Tetragonal La2Pd3AgP4 from first principles

The starting structure is a calculated one from the Alexandria database (agm004530501).

Structure relaxed by r2SCAN in our DFT code. Relaxed separately: PBEsol (our DFT code), the machine-learned potential PET-MAD-S 1.6 and the hybrid HSE06 (our DFT code).

Computing times, on virtual CPUs of a shared AMD EPYC server
Method | k-points | One run
r2SCAN (our DFT code) | 7×7×3 | 49 s on 1 CPU
r2SCAN (VASP) | 7×7×3 | not given
PBEsol (our DFT code) | 7×7×3 | 30 s on 1 CPU
LAK (VASP) | 7×7×3 | not given
HSE06 (our DFT code) | 7×7×3 | 67 s on 4 CPUs
HISS (our DFT code) | 7×7×3 | 82 s on 4 CPUs
PET-MAD-S 1.6 | n/a | under 1 s on 1 CPU
One run is the wall time to compute the 10-atom cell from scratch, at fixed geometry with those k-points, plus any analysis of its bands, orbitals and charges, which differs between methods.

The formation energy's elemental references include orthorhombic P. HSE06 tends to make a metal's bands too wide and its moments too large, so a GGA is often nearer to measurement. The density of states is a broadened average over interpolated bands, and can be 20% or more from the value at the Fermi level itself.

Tetragonal, P-4m2 (No. 115), with a = 4.366 Å, c = 9.692 Å
P 1c (1/2, 1/2, 1/2), 1d (0, 0, 1/2), 2g (1/2, 0, 0.141)
Pd 1a (0, 0, 0), 2g (1/2, 0, 0.392)
Ag 1b (1/2, 1/2, 0)
La 2g (0, 1/2, 0.258)

Method | Formation energy (eV/atom) | Bulk modulus (GPa) | Density of states within 0.4 eV of E_F (states/eV per atom) | Shear modulus (GPa)
r2SCAN | −0.973 | n/a | 0.33 | n/a
PBEsol | −0.969 | 131 | 0.34 | 50
PET-MAD-S 1.6 | −0.980 | 107 | n/a | 31
HSE06 | −1.026 | 122 | 0.26 | 47

At 0 K, PBEsol finds no imaginary vibration at the zone centre.